Relaxed structures: La3NbO7

Biaxial strain was applied to La3NbO7 in the (100) plane. Positive strain is tensile. The atoms and the rest of the lattice relaxed, so that the only stress is the imposed one.

La3NbO7 (Pnma), relaxed in r2SCAN:
{"group": "Pnma", "cell": {"a": 7.761, "b": 11.173, "c": 7.683}, "sites": [["La", "4c", 0.0077, 0.25, 0.719], ["La", "8d", 0.2491, 0.524, 0.5488], ["Nb", "4c", 0.0061, 0.25, 0.248], ["O", "4c", 0.2461, 0.25, 0.18], ["O", "8d", 0.0333, 0.1291, 0.4472], ["O", "8d", 0.0401, 0.6188, 0.9104], ["O", "8d", 0.2465, 0.6187, 0.2745]]}

La3NbO7 (Pnma), -2.4% biaxial strain in the (100) plane, relaxed in r2SCAN:
{"group": "Pnma", "cell": {"a": 7.912, "b": 10.903, "c": 7.5}, "sites": [["La", "4c", 0.0022, 0.25, 0.7395], ["La", "8d", 0.2485, 0.5243, 0.5487], ["Nb", "4c", 0.0088, 0.25, 0.2492], ["O", "4c", 0.248, 0.25, 0.1868], ["O", "8d", 0.0307, 0.1267, 0.4459], ["O", "8d", 0.0345, 0.6215, 0.9263], ["O", "8d", 0.2488, 0.6208, 0.2738]]}

La3NbO7 (Pnma), -2.4% biaxial strain in the (100) plane, relaxed in PBEsol:
{"group": "Pnma", "cell": {"a": 7.862, "b": 10.812, "c": 7.439}, "sites": [["La", "4c", 0.0023, 0.25, 0.74], ["La", "8d", 0.2486, 0.5247, 0.5488], ["Nb", "4c", 0.0079, 0.25, 0.2497], ["O", "4c", 0.2488, 0.25, 0.1868], ["O", "8d", 0.0308, 0.1262, 0.4478], ["O", "8d", 0.0344, 0.6209, 0.9278], ["O", "8d", 0.2486, 0.6212, 0.2737]]}

La3NbO7 (Pnma), -1.2% biaxial strain in the (100) plane, relaxed in r2SCAN:
{"group": "Pnma", "cell": {"a": 7.836, "b": 11.037, "c": 7.592}, "sites": [["La", "4c", 0.0053, 0.25, 0.728], ["La", "8d", 0.2488, 0.5242, 0.5489], ["Nb", "4c", 0.0077, 0.25, 0.2486], ["O", "4c", 0.2469, 0.25, 0.1831], ["O", "8d", 0.032, 0.1281, 0.4474], ["O", "8d", 0.0376, 0.6198, 0.9172], ["O", "8d", 0.2474, 0.6197, 0.2743]]}

La3NbO7 (Pnma), -1.2% biaxial strain in the (100) plane, relaxed in PBEsol:
{"group": "Pnma", "cell": {"a": 7.783, "b": 10.945, "c": 7.531}, "sites": [["La", "4c", 0.0056, 0.25, 0.7283], ["La", "8d", 0.2489, 0.5246, 0.5492], ["Nb", "4c", 0.0069, 0.25, 0.2494], ["O", "4c", 0.2475, 0.25, 0.1825], ["O", "8d", 0.0324, 0.1277, 0.4494], ["O", "8d", 0.0378, 0.6188, 0.9176], ["O", "8d", 0.2471, 0.6201, 0.2743]]}

La3NbO7 (Pnma), +1.2% biaxial strain in the (100) plane, relaxed in r2SCAN:
{"group": "Pnma", "cell": {"a": 7.694, "b": 11.305, "c": 7.777}, "sites": [["La", "4c", 0.0097, 0.25, 0.7116], ["La", "8d", 0.2494, 0.5236, 0.5481], ["Nb", "4c", 0.0043, 0.25, 0.2474], ["O", "4c", 0.2455, 0.25, 0.1783], ["O", "8d", 0.034, 0.1298, 0.4465], ["O", "8d", 0.0416, 0.6185, 0.9059], ["O", "8d", 0.2459, 0.6177, 0.2743]]}

La3NbO7 (Pnma), +1.2% biaxial strain in the (100) plane, relaxed in PBEsol:
{"group": "Pnma", "cell": {"a": 7.64, "b": 11.211, "c": 7.714}, "sites": [["La", "4c", 0.0101, 0.25, 0.7122], ["La", "8d", 0.2497, 0.5241, 0.5485], ["Nb", "4c", 0.0039, 0.25, 0.2485], ["O", "4c", 0.2458, 0.25, 0.1766], ["O", "8d", 0.0348, 0.1294, 0.4482], ["O", "8d", 0.0423, 0.6172, 0.9055], ["O", "8d", 0.2454, 0.6181, 0.2744]]}

La3NbO7 (Pnma), +2.4% biaxial strain in the (100) plane, relaxed in r2SCAN:
{"group": "Pnma", "cell": {"a": 7.632, "b": 11.439, "c": 7.869}, "sites": [["La", "4c", 0.0112, 0.25, 0.7054], ["La", "8d", 0.2496, 0.5231, 0.5471], ["Nb", "4c", 0.0026, 0.25, 0.2467], ["O", "4c", 0.2451, 0.25, 0.1772], ["O", "8d", 0.0343, 0.1303, 0.4457], ["O", "8d", 0.0426, 0.6185, 0.9022], ["O", "8d", 0.2456, 0.6169, 0.274]]}

La3NbO7 (Pnma), +2.4% biaxial strain in the (100) plane, relaxed in PBEsol:
{"group": "Pnma", "cell": {"a": 7.577, "b": 11.344, "c": 7.805}, "sites": [["La", "4c", 0.0116, 0.25, 0.7058], ["La", "8d", 0.2498, 0.5236, 0.5476], ["Nb", "4c", 0.0025, 0.25, 0.2479], ["O", "4c", 0.2453, 0.25, 0.1748], ["O", "8d", 0.0354, 0.13, 0.4474], ["O", "8d", 0.0436, 0.617, 0.9013], ["O", "8d", 0.245, 0.6172, 0.2742]]}

La3NbO7 (Pnma), +2.4% biaxial strain in the (100) plane, other dimensions held, relaxed in r2SCAN:
{"group": "Pnma", "cell": {"a": 7.763, "b": 11.439, "c": 7.869}, "sites": [["La", "4c", 0.0103, 0.25, 0.7069], ["La", "8d", 0.2493, 0.5226, 0.544], ["Nb", "4c", 0.0055, 0.25, 0.2464], ["O", "4c", 0.2452, 0.25, 0.1839], ["O", "8d", 0.0305, 0.1305, 0.4474], ["O", "8d", 0.0383, 0.619, 0.9038], ["O", "8d", 0.2462, 0.6169, 0.2722]]}

La3NbO7 (Pnma), +2.4% biaxial strain in the (100) plane, other dimensions held, relaxed in PBEsol:
{"group": "Pnma", "cell": {"a": 7.709, "b": 11.344, "c": 7.805}, "sites": [["La", "4c", 0.0107, 0.25, 0.7073], ["La", "8d", 0.2496, 0.5231, 0.5444], ["Nb", "4c", 0.0049, 0.25, 0.2475], ["O", "4c", 0.2457, 0.25, 0.1823], ["O", "8d", 0.0314, 0.1301, 0.4489], ["O", "8d", 0.039, 0.6176, 0.9034], ["O", "8d", 0.2457, 0.6173, 0.2724]]}
